Relaxed structures: Tl3FeCl5

In Tl3FeCl5, one Tl atom in 12 (9-fold site) was replaced by Mn or Cd. All runs used one cell of 36 atoms, in which the atoms and the lattice relaxed.

Tl3FeCl5 (Fmmm), spin-polarized, relaxed in HSE06:
{"group": "Fmmm", "cell": {"a": 12.026, "b": 12.027, "c": 15.046}, "sites": [["Cl", "8e", 0.25, 0.25, 0], ["Cl", "16m", 0, 0.1501, 0.3459], ["Cl", "16n", 0.15, 0, 0.1541], ["Fe", "8i", 0, 0, 0.2501], ["Tl", "8f", 0.25, 0.25, 0.25], ["Tl", "8g", 0.1657, 0, 0.5], ["Tl", "8h", 0, 0.1656, 0]]}

Tl3FeCl5 (Fmmm), spin-polarized, relaxed in HSE12s:
{"group": "Fmmm", "cell": {"a": 11.943, "b": 11.946, "c": 15.09}, "sites": [["Cl", "8e", 0.25, 0.25, 0], ["Cl", "16m", 0, 0.1517, 0.1541], ["Cl", "16n", 0.1516, 0, 0.346], ["Fe", "8i", 0, 0, 0.2499], ["Tl", "8f", 0.25, 0.25, 0.25], ["Tl", "8g", 0.1644, 0, 0], ["Tl", "8h", 0, 0.1643, 0.5]]}

Mn substituting for Tl (9-fold site) in Tl3FeCl5 (Fmmm), 1 in 12, spin-polarized, relaxed in PBEsol:
{"group": "Cmm2", "cell": {"a": 11.348, "b": 14.515, "c": 11.717}, "sites": [["Cl", "4d", 0.1985, 0, 0.5175], ["Cl", "4d", 0.2484, 0.5, 0.9992], ["Cl", "4e", 0, 0.1573, 0.098], ["Cl", "4e", 0, 0.1582, 0.4041], ["Cl", "4e", 0, 0.3471, 0.5995], ["Cl", "4e", 0, 0.3516, 0.9041], ["Cl", "8f", 0.1558, 0.3524, 0.2687], ["Cl", "8f", 0.1562, 0.1559, 0.7613], ["Fe", "4e", 0, 0.2522, 0.7541], ["Fe", "4e", 0, 0.2555, 0.2482], ["Mn", "2a", 0, 0, 0.4696], ["Tl", "2a", 0, 0, 0.8901], ["Tl", "2b", 0, 0.5, 0.0976], ["Tl", "2b", 0, 0.5, 0.412], ["Tl", "4c", 0.25, 0.25, 0.5109], ["Tl", "4c", 0.25, 0.25, 0.9917], ["Tl", "4d", 0.1564, 0, 0.2245], ["Tl", "4d", 0.161, 0.5, 0.7536]]}

Mn substituting for Tl (9-fold site) in Tl3FeCl5 (Fmmm), 1 in 12, spin-polarized, relaxed in HSE06:
{"group": "Cmm2", "cell": {"a": 11.939, "b": 14.702, "c": 12.757}, "sites": [["Cl", "4d", 0.1877, 0, 0.5331], ["Cl", "4d", 0.2435, 0.5, 0.9984], ["Cl", "4e", 0, 0.1454, 0.3868], ["Cl", "4e", 0, 0.1606, 0.1012], ["Cl", "4e", 0, 0.3385, 0.6036], ["Cl", "4e", 0, 0.3564, 0.8902], ["Cl", "8f", 0.149, 0.3572, 0.2792], ["Cl", "8f", 0.1506, 0.1553, 0.7803], ["Fe", "4e", 0, 0.251, 0.7526], ["Fe", "4e", 0, 0.2567, 0.2451], ["Mn", "2a", 0, 0, 0.4811], ["Tl", "2a", 0, 0, 0.9082], ["Tl", "2b", 0, 0.5, 0.0811], ["Tl", "2b", 0, 0.5, 0.4137], ["Tl", "4c", 0.25, 0.25, 0.4768], ["Tl", "4c", 0.25, 0.25, 0.9839], ["Tl", "4d", 0.1636, 0, 0.2111], ["Tl", "4d", 0.1711, 0.5, 0.7561]]}

Mn substituting for Tl (9-fold site) in Tl3FeCl5 (Fmmm), 1 in 12, spin-polarized, relaxed in HSE12s:
{"group": "Cmm2", "cell": {"a": 11.659, "b": 15.389, "c": 12.249}, "sites": [["Cl", "4d", 0.196, 0, 0.508], ["Cl", "4d", 0.2474, 0.5, 0.9844], ["Cl", "4e", 0, 0.1597, 0.1111], ["Cl", "4e", 0, 0.1647, 0.4185], ["Cl", "4e", 0, 0.3477, 0.8999], ["Cl", "4e", 0, 0.3502, 0.6047], ["Cl", "8f", 0.1521, 0.3478, 0.2785], ["Cl", "8f", 0.1539, 0.1584, 0.7643], ["Fe", "4e", 0, 0.2519, 0.259], ["Fe", "4e", 0, 0.2532, 0.7494], ["Mn", "2a", 0, 0, 0.451], ["Tl", "2a", 0, 0, 0.8933], ["Tl", "2b", 0, 0.5, 0.0793], ["Tl", "2b", 0, 0.5, 0.4094], ["Tl", "4c", 0.25, 0.25, 0.5012], ["Tl", "4c", 0.25, 0.25, 0.9823], ["Tl", "4d", 0.1579, 0, 0.2296], ["Tl", "4d", 0.1713, 0.5, 0.7499]]}

Cd substituting for Tl (9-fold site) in Tl3FeCl5 (Fmmm), 1 in 12, spin-polarized, relaxed in PBEsol:
{"group": "Cmm2", "cell": {"a": 11.328, "b": 14.532, "c": 11.56}, "sites": [["Cd", "2a", 0, 0, 0.5648], ["Cl", "4d", 0.2162, 0, 0.5099], ["Cl", "4d", 0.2499, 0.5, 0.9996], ["Cl", "4e", 0, 0.1546, 0.4089], ["Cl", "4e", 0, 0.1565, 0.0984], ["Cl", "4e", 0, 0.3461, 0.9058], ["Cl", "4e", 0, 0.3505, 0.5964], ["Cl", "8f", 0.1482, 0.1496, 0.7392], ["Cl", "8f", 0.1554, 0.3496, 0.2586], ["Fe", "4e", 0, 0.251, 0.254], ["Fe", "4e", 0, 0.2529, 0.7498], ["Tl", "2a", 0, 0, 0.8958], ["Tl", "2b", 0, 0.5, 0.0967], ["Tl", "2b", 0, 0.5, 0.4085], ["Tl", "4c", 0.25, 0.25, 0.0005], ["Tl", "4c", 0.25, 0.25, 0.5033], ["Tl", "4d", 0.1528, 0, 0.2402], ["Tl", "4d", 0.1578, 0.5, 0.7549]]}
